Relaxed structures: Sn3Ge3N8

Biaxial strain was applied to Sn3Ge3N8 in the (0001) plane. Positive strain is tensile. Indices refer to the conventional cell of the ordered crystal (R-3m). On the cubic axes of the simpler crystal in which Ge and Sn aren't told apart, (0001) is of the type {111}. The atoms and the rest of the lattice relaxed, so that the only stress is the imposed one.

Sn3Ge3N8 (R-3m), relaxed in PBEsol (VASP):
{"group": "R-3m", "cell": {"a": 6.098, "c": 15.113}, "sites": [["Ge", "9e", 0, 0.5, 0], ["N", "6c", 0, 0, 0.2626], ["N", "18h", 0.0298, 0.5149, 0.2601], ["Sn", "3b", 0, 0, 0.5], ["Sn", "6c", 0, 0, 0.1228]]}

Sn3Ge3N8 (R-3m), +0.75% biaxial strain in the (0001) plane, relaxed in PBEsol (VASP):
{"group": "R-3m", "cell": {"a": 6.143, "c": 15.067}, "sites": [["Ge", "9e", 0, 0.5, 0], ["N", "6c", 0, 0, 0.2626], ["N", "18h", 0.0301, 0.515, 0.2601], ["Sn", "3b", 0, 0, 0.5], ["Sn", "6c", 0, 0, 0.1223]]}

Sn3Ge3N8 (R-3m), +1.5% biaxial strain in the (0001) plane, relaxed in PBEsol (VASP):
{"group": "R-3m", "cell": {"a": 6.189, "c": 15.022}, "sites": [["Ge", "9e", 0, 0.5, 0], ["N", "6c", 0, 0, 0.2625], ["N", "18h", 0.0303, 0.5152, 0.2601], ["Sn", "3b", 0, 0, 0.5], ["Sn", "6c", 0, 0, 0.1218]]}

Sn3Ge3N8 (R-3m), +2.25% biaxial strain in the (0001) plane, relaxed in PBEsol (VASP):
{"group": "R-3m", "cell": {"a": 6.235, "c": 14.977}, "sites": [["Ge", "9e", 0, 0.5, 0], ["N", "6c", 0, 0, 0.2625], ["N", "18h", 0.0306, 0.5153, 0.2602], ["Sn", "3b", 0, 0, 0.5], ["Sn", "6c", 0, 0, 0.1213]]}

Sn3Ge3N8 (R-3m), +2.25% biaxial strain in the (0001) plane, other dimensions held, relaxed in PBEsol (VASP):
{"group": "R-3m", "cell": {"a": 6.235, "c": 15.113}, "sites": [["Ge", "9e", 0, 0.5, 0], ["N", "6c", 0, 0, 0.2626], ["N", "18h", 0.0308, 0.5154, 0.2601], ["Sn", "3b", 0, 0, 0.5], ["Sn", "6c", 0, 0, 0.1216]]}
